Relaxed structures: RbHS

Biaxial strain was applied to RbHS in the (010) plane. Positive strain is tensile. Indices refer to the conventional cell of the ordered crystal (P21/m). The atoms and the rest of the lattice relaxed, so that the only stress is the imposed one.

RbHS (P21/m), relaxed in r2SCAN (our DFT code):
{"group": "P2_1/m", "cell": {"a": 4.595, "b": 5.133, "c": 6.901, "beta": 101.57}, "sites": [["H", "2e", 0.4814, 0.75, 0.1022], ["Rb", "2e", 0.2304, 0.25, 0.2616], ["S", "2e", 0.2656, 0.25, 0.7604]]}

RbHS (P21/m), relaxed in r2SCAN+D3(BJ)-ATM (our DFT code):
{"group": "P2_1/m", "cell": {"a": 4.531, "b": 5.118, "c": 6.845, "beta": 102.0}, "sites": [["H", "2e", 0.4758, 0.75, 0.1016], ["Rb", "2e", 0.2319, 0.25, 0.2619], ["S", "2e", 0.2649, 0.25, 0.7608]]}

RbHS (P21/m), relaxed in LDA (CP2K):
{"group": "P2_1/m", "cell": {"a": 4.394, "b": 4.98, "c": 6.663, "beta": 102.38}, "sites": [["H", "2e", 0.4617, 0.75, 0.0913], ["Rb", "2e", 0.2315, 0.25, 0.2655], ["S", "2e", 0.2666, 0.25, 0.7658]]}

RbHS (P21/m), -1.5% biaxial strain in the (010) plane, relaxed in r2SCAN (our DFT code):
{"group": "P2_1/m", "cell": {"a": 4.518, "b": 5.211, "c": 6.795, "beta": 101.47}, "sites": [["H", "2e", 0.4717, 0.75, 0.1071], ["Rb", "2e", 0.2308, 0.25, 0.2608], ["S", "2e", 0.2641, 0.25, 0.7606]]}

RbHS (P21/m), -1.5% biaxial strain in the (010) plane, relaxed in PBEsol (our DFT code):
{"group": "P2_1/m", "cell": {"a": 4.486, "b": 5.112, "c": 6.711, "beta": 102.06}, "sites": [["H", "2e", 0.4676, 0.75, 0.0975], ["Rb", "2e", 0.2299, 0.25, 0.2625], ["S", "2e", 0.2653, 0.25, 0.7627]]}

RbHS (P21/m), -1.5% biaxial strain in the (010) plane, relaxed in r2SCAN+D3(BJ)-ATM (our DFT code):
{"group": "P2_1/m", "cell": {"a": 4.462, "b": 5.188, "c": 6.742, "beta": 101.98}, "sites": [["H", "2e", 0.4673, 0.75, 0.1046], ["Rb", "2e", 0.2315, 0.25, 0.2612], ["S", "2e", 0.2642, 0.25, 0.7609]]}

RbHS (P21/m), -1.5% biaxial strain in the (010) plane, relaxed in LDA (CP2K):
{"group": "P2_1/m", "cell": {"a": 4.328, "b": 5.052, "c": 6.562, "beta": 102.32}, "sites": [["H", "2e", 0.4531, 0.75, 0.0961], ["Rb", "2e", 0.2324, 0.25, 0.2649], ["S", "2e", 0.2644, 0.25, 0.7657]]}

RbHS (P21/m), -0.75% biaxial strain in the (010) plane, relaxed in r2SCAN (our DFT code):
{"group": "P2_1/m", "cell": {"a": 4.552, "b": 5.176, "c": 6.847, "beta": 101.47}, "sites": [["H", "2e", 0.4761, 0.75, 0.1053], ["Rb", "2e", 0.2308, 0.25, 0.2612], ["S", "2e", 0.2646, 0.25, 0.7605]]}

RbHS (P21/m), -0.75% biaxial strain in the (010) plane, relaxed in PBEsol (our DFT code):
{"group": "P2_1/m", "cell": {"a": 4.52, "b": 5.075, "c": 6.762, "beta": 102.06}, "sites": [["H", "2e", 0.4719, 0.75, 0.095], ["Rb", "2e", 0.2293, 0.25, 0.2628], ["S", "2e", 0.2668, 0.25, 0.7627]]}

RbHS (P21/m), -0.75% biaxial strain in the (010) plane, relaxed in r2SCAN+D3(BJ)-ATM (our DFT code):
{"group": "P2_1/m", "cell": {"a": 4.496, "b": 5.152, "c": 6.793, "beta": 101.98}, "sites": [["H", "2e", 0.4714, 0.75, 0.1033], ["Rb", "2e", 0.2319, 0.25, 0.2616], ["S", "2e", 0.2644, 0.25, 0.761]]}

RbHS (P21/m), -0.75% biaxial strain in the (010) plane, relaxed in LDA (CP2K):
{"group": "P2_1/m", "cell": {"a": 4.361, "b": 5.013, "c": 6.612, "beta": 102.32}, "sites": [["H", "2e", 0.4574, 0.75, 0.093], ["Rb", "2e", 0.2316, 0.25, 0.2653], ["S", "2e", 0.266, 0.25, 0.7659]]}

RbHS (P21/m), +0.75% biaxial strain in the (010) plane, relaxed in r2SCAN (our DFT code):
{"group": "P2_1/m", "cell": {"a": 4.621, "b": 5.109, "c": 6.95, "beta": 101.47}, "sites": [["H", "2e", 0.4847, 0.75, 0.1023], ["Rb", "2e", 0.2307, 0.25, 0.2619], ["S", "2e", 0.2656, 0.25, 0.7601]]}

RbHS (P21/m), +0.75% biaxial strain in the (010) plane, relaxed in PBEsol (our DFT code):
{"group": "P2_1/m", "cell": {"a": 4.589, "b": 5.006, "c": 6.865, "beta": 102.06}, "sites": [["H", "2e", 0.4802, 0.75, 0.0919], ["Rb", "2e", 0.2286, 0.25, 0.2635], ["S", "2e", 0.2686, 0.25, 0.7625]]}

RbHS (P21/m), +0.75% biaxial strain in the (010) plane, relaxed in r2SCAN+D3(BJ)-ATM (our DFT code):
{"group": "P2_1/m", "cell": {"a": 4.564, "b": 5.085, "c": 6.896, "beta": 101.98}, "sites": [["H", "2e", 0.4796, 0.75, 0.1004], ["Rb", "2e", 0.2318, 0.25, 0.2623], ["S", "2e", 0.2655, 0.25, 0.7607]]}

RbHS (P21/m), +0.75% biaxial strain in the (010) plane, relaxed in LDA (CP2K):
{"group": "P2_1/m", "cell": {"a": 4.427, "b": 4.944, "c": 6.712, "beta": 102.32}, "sites": [["H", "2e", 0.4657, 0.75, 0.0889], ["Rb", "2e", 0.2306, 0.25, 0.2659], ["S", "2e", 0.2683, 0.25, 0.7661]]}

RbHS (P21/m), +1.5% biaxial strain in the (010) plane, relaxed in r2SCAN (our DFT code):
{"group": "P2_1/m", "cell": {"a": 4.656, "b": 5.076, "c": 7.002, "beta": 101.47}, "sites": [["H", "2e", 0.489, 0.75, 0.101], ["Rb", "2e", 0.2305, 0.25, 0.2623], ["S", "2e", 0.2661, 0.25, 0.7598]]}

RbHS (P21/m), +1.5% biaxial strain in the (010) plane, relaxed in PBEsol (our DFT code):
{"group": "P2_1/m", "cell": {"a": 4.623, "b": 4.973, "c": 6.916, "beta": 102.06}, "sites": [["H", "2e", 0.4844, 0.75, 0.0903], ["Rb", "2e", 0.2281, 0.25, 0.2638], ["S", "2e", 0.2698, 0.25, 0.7623]]}

RbHS (P21/m), +1.5% biaxial strain in the (010) plane, relaxed in r2SCAN+D3(BJ)-ATM (our DFT code):
{"group": "P2_1/m", "cell": {"a": 4.598, "b": 5.053, "c": 6.947, "beta": 101.98}, "sites": [["H", "2e", 0.4838, 0.75, 0.0991], ["Rb", "2e", 0.2316, 0.25, 0.2626], ["S", "2e", 0.2661, 0.25, 0.7605]]}

RbHS (P21/m), +1.5% biaxial strain in the (010) plane, relaxed in LDA (CP2K):
{"group": "P2_1/m", "cell": {"a": 4.46, "b": 4.909, "c": 6.762, "beta": 102.32}, "sites": [["H", "2e", 0.4698, 0.75, 0.0869], ["Rb", "2e", 0.2298, 0.25, 0.2662], ["S", "2e", 0.2697, 0.25, 0.7661]]}

RbHS (P21/m), +1.5% biaxial strain in the (010) plane, other dimensions held, relaxed in r2SCAN (our DFT code):
{"group": "P2_1/m", "cell": {"a": 4.656, "b": 5.14, "c": 7.002, "beta": 101.47}, "sites": [["H", "2e", 0.4879, 0.75, 0.1038], ["Rb", "2e", 0.2309, 0.25, 0.2616], ["S", "2e", 0.2645, 0.25, 0.7593]]}

RbHS (P21/m), +1.5% biaxial strain in the (010) plane, other dimensions held, relaxed in PBEsol (our DFT code):
{"group": "P2_1/m", "cell": {"a": 4.623, "b": 5.042, "c": 6.916, "beta": 102.06}, "sites": [["H", "2e", 0.4836, 0.75, 0.0936], ["Rb", "2e", 0.2287, 0.25, 0.263], ["S", "2e", 0.2675, 0.25, 0.7615]]}

RbHS (P21/m), +1.5% biaxial strain in the (010) plane, other dimensions held, relaxed in r2SCAN+D3(BJ)-ATM (our DFT code):
{"group": "P2_1/m", "cell": {"a": 4.598, "b": 5.12, "c": 6.947, "beta": 101.98}, "sites": [["H", "2e", 0.4827, 0.75, 0.102], ["Rb", "2e", 0.2318, 0.25, 0.2619], ["S", "2e", 0.2644, 0.25, 0.76]]}

RbHS (P21/m), +1.5% biaxial strain in the (010) plane, other dimensions held, relaxed in LDA (CP2K):
{"group": "P2_1/m", "cell": {"a": 4.46, "b": 4.98, "c": 6.762, "beta": 102.32}, "sites": [["H", "2e", 0.469, 0.75, 0.0907], ["Rb", "2e", 0.2304, 0.25, 0.2652], ["S", "2e", 0.2673, 0.25, 0.765]]}
